Crystal record: MgCdPb2O4 (I4mm)

This crystal was derived from CdSnO2 (P4mm; itself made from SnO by substitution) by replacing Sn by Pb, then replacing 50% of the Cd by Mg in an ordered pattern.

Method
Our DFT code relaxed the cell in r2SCAN+rVV10, with our DFT code's soft PAW datasets, plane waves to 500 eV, Gaussian smearing of 0.02 eV. That geometry also served for LDA (VASP). A copy was also relaxed with rVV10 (our DFT code).

Computing times, on virtual CPUs of a shared Intel Xeon (Granite Rapids) server
Method | k-points | One run
r2SCAN+rVV10 (our DFT code) | 3×3×3 | 86 s on 4 CPUs
r2SCAN+rVV10 (VASP) | 3×3×3 | not given
rVV10 (our DFT code) | 3×3×3 | 2.2 min on 2 CPUs
LDA (VASP) | 3×3×3 | not given
r2SCAN (VASP) | 3×3×3 | not given
One run is the wall time to compute the 24-atom cell from scratch, at fixed geometry with those k-points, plus any analysis of its bands, orbitals and charges, which differs between methods.

A machine-learned potential finds that this structure, once disturbed, distorts and gains at least 19 meV per atom. Spin-orbit coupling is left out of the properties listed below, though the crystal holds Pb.

Structure
data_MgCdPb2O4
_symmetry_space_group_name_H-M 'I4mm'
_symmetry_Int_Tables_number 107
_cell_length_a 5.76
_cell_length_b 5.76
_cell_length_c 25.343
_cell_angle_alpha 90
_cell_angle_beta 90
_cell_angle_gamma 90
loop_
_atom_site_label
_atom_site_fract_x
_atom_site_fract_y
_atom_site_fract_z
O1 0.2499 0.2499 0.004
O2 0.2502 0.2502 0.1686
O3 0.2408 0.2408 0.3323
Mg1 0 0.5 0.0174
Mg2 0 0 0.3225
Cd1 0 0 0.8086
Cd2 0 0.5 0.3603
Pb1 0 0 0.1232
Pb2 0 0 0.6231
Pb3 0 0.5 0.2147
Pb4 0 0 0.4593
Pb5 0 0 0.9586

Properties
Property | r2SCAN+rVV10 | rVV10 | LDA
Band gap (eV) | 0.63 | 0.23 | 0.19
Formation energy (eV/atom) | −1.421 | −1.389 | n/a
Volume per atom (Å³) | 17.52 | 18.27 | n/a
Harmonic-mean electron mass (m_e) | 0.378 | n/a | n/a

In r2SCAN+rVV10 the gap is direct in this ordered cell; the valence edge is mainly O p.